Relaxed structures: BaMgAu2Al2

In BaMgAu2Al2, every Al atom was replaced by Si, Zn or Ga. Each began in the structure of BaMgAu2Al2, and the atoms and the lattice relaxed within its symmetry.

BaMgAu2Si2 (P-3m1), relaxed in PBEsol:
{"group": "P-3m1", "cell": {"a": 4.33, "c": 7.787}, "sites": [["Au", "2d", "1/3", "2/3", 0.3268], ["Ba", "1a", 0, 0, 0], ["Mg", "1b", 0, 0, 0.5], ["Si", "2d", "1/3", "2/3", 0.7053]]}

BaMgAu2Ga2 (P-3m1), relaxed in PBEsol:
{"group": "P-3m1", "cell": {"a": 4.479, "c": 7.707}, "sites": [["Au", "2d", "1/3", "2/3", 0.3276], ["Ba", "1a", 0, 0, 0], ["Ga", "2d", "1/3", "2/3", 0.6935], ["Mg", "1b", 0, 0, 0.5]]}

BaMgAu2Zn2 (P-3m1), held on the lattice of BaMgAu2Al2, relaxed in r2SCAN:
{"group": "P-3m1", "cell": {"a": 4.503, "c": 7.921}, "sites": [["Au", "2d", "1/3", "2/3", 0.3194], ["Ba", "1a", 0, 0, 0], ["Mg", "1b", 0, 0, 0.5], ["Zn", "2d", "1/3", "2/3", 0.6754]]}

BaMgAu2Zn2 (P-3m1), held on the lattice of BaMgAu2Al2, relaxed in PBEsol:
{"group": "P-3m1", "cell": {"a": 4.485, "c": 7.796}, "sites": [["Au", "2d", "1/3", "2/3", 0.3185], ["Ba", "1a", 0, 0, 0], ["Mg", "1b", 0, 0, 0.5], ["Zn", "2d", "1/3", "2/3", 0.6777]]}
